CoNi2Cu3 (P3m1)

The starting structure is that of Cu (Fm-3m), with 1/6 of the Cu replaced by Co and 1/3 of the Cu replaced by Ni in one ordered arrangement.

VASP relaxed the cell in PBEsol, with PBE PAW potentials (Co, Ni, Cu), a 500 eV cutoff, Gaussian smearing of 0.1 eV. A copy was also relaxed with the machine-learned potential SevenNet-0.

Computing times, on virtual CPUs of a shared Intel Xeon server
Method | k-points | One run
PBEsol (VASP) | 18×18×3 | 2.3 min on 4 CPUs
TPSS (VASP) | 18×18×3 | 48 min on 4 CPUs
SevenNet-0 | n/a | under 1 s on 1 CPU
One run is the wall time to compute the 6-atom cell from scratch, at fixed geometry with those k-points, plus any analysis of its bands, orbitals and charges, which differs between methods.

The density of states is a broadened average over interpolated bands, and can be 20% or more from the value at the Fermi level itself. Bulk CoNi2Cu3 was computed with parallel spins. At its relaxed geometry under PBEsol, one antiparallel start ends about 105 meV per magnetic atom higher, and no other order was tried.

data_CoNi2Cu3
_symmetry_space_group_name_H-M 'P3m1'
_symmetry_Int_Tables_number 156
_cell_length_a 2.475
_cell_length_b 2.475
_cell_length_c 12.23
_cell_angle_alpha 90
_cell_angle_beta 90
_cell_angle_gamma 120
loop_
_atom_site_label
_atom_site_fract_x
_atom_site_fract_y
_atom_site_fract_z
Co1 0 0 0.9966
Ni1 0.6667 0.3333 0.3325
Ni2 0.6667 0.3333 0.8372
Cu1 0.3333 0.6667 0.1662
Cu2 0 0 0.4985
Cu3 0.3333 0.6667 0.6689

Property | PBEsol | SevenNet-0
Formation energy (eV/atom) | 0.031 | 0.048
Bulk modulus (GPa) | n/a | 171
Density of states within 0.4 eV of E_F (states/eV per atom) | 0.89 | n/a

At 0 K, SevenNet-0 finds no imaginary vibration at the zone centre. In PBEsol it is unstable against its elements.